Crystal record: TiNbCu2 (Pmmm)

TiNbCu2 was derived from TiMoCu2 (Pmmm; itself made from TaRu by substitution) by replacing Mo by Nb.

How was it computed?
Structure relaxed by PBEsol in our DFT code. Relaxed separately: the machine-learned potential PET-OMat-S.

Computing times, on virtual CPUs of a shared Intel Xeon (Granite Rapids) server
Method | k-points | One run
PBEsol (our DFT code) | 14×9×7 | 62 s on 1 CPU
r2SCAN (our DFT code) | 14×9×7 | 54 s on 1 CPU
PET-OMat-S | n/a | under 1 s on 1 CPU
One run is the wall time to compute the 4-atom cell from scratch, at fixed geometry with those k-points, plus any analysis of its bands, orbitals and charges, which differs between methods.

The plasma energy is the unscreened one, from the bands' slopes on the Fermi surface, which was sampled on a fine grid of its own, and not on the k-mesh. It is not the plasmon's energy, which is shifted by transitions between bands. Among metals that have been measured, Drude fits to optical data mostly come within 10% of such values for simple and noble metals. They are up to about 40% lower for transition metals and their compounds, and lower still for strongly correlated ones. The mean over directions is a root mean square. The product ρλ of resistivity and mean free path follows from the Fermi surface alone, which was sampled on a fine grid of its own, and not on the k-mesh. It assumes one mean free path λ for all electrons, and gives neither ρ nor λ by itself. The smaller it is, the less resistivity a thin film's or wire's surfaces add. As a guide to real films it is rough: among metals that have been measured, fits to resistivity against thickness match it for some, and are larger for most, at times tenfold. The mean over directions is a harmonic one.

What does the calculation predict?
Property | PBEsol | PET-OMat-S
Formation energy (eV/atom) | −0.001 | 0.017
Volume per atom (Å³) | 14.05 | 14.71
Drude plasma energy (mean over directions), in eV | 6.18 | n/a
Resistivity times mean free path, ρλ (mean over directions), in 10⁻¹⁶ Ω m² | 6.68 | n/a

It has no band gap in PBEsol, and the states at the Fermi level are mainly Ti d and Nb d.

What is known of its stability?
At 0 K, PBEsol finds an imaginary vibration in a supercell of 96 atoms, which may only come from too few k-points, though PBEsol in the program VASP finds no imaginary vibration at the zone centre.

Where are the atoms?
data_TiNbCu2
_symmetry_space_group_name_H-M 'Pmmm'
_symmetry_Int_Tables_number 47
_cell_length_a 2.723
_cell_length_b 3.853
_cell_length_c 5.357
_cell_angle_alpha 90
_cell_angle_beta 90
_cell_angle_gamma 90
loop_
_atom_site_label
_atom_site_fract_x
_atom_site_fract_y
_atom_site_fract_z
Ti1 0.5 0.5 0.5
Cu1 0 0 0.2551
Nb1 0.5 0.5 0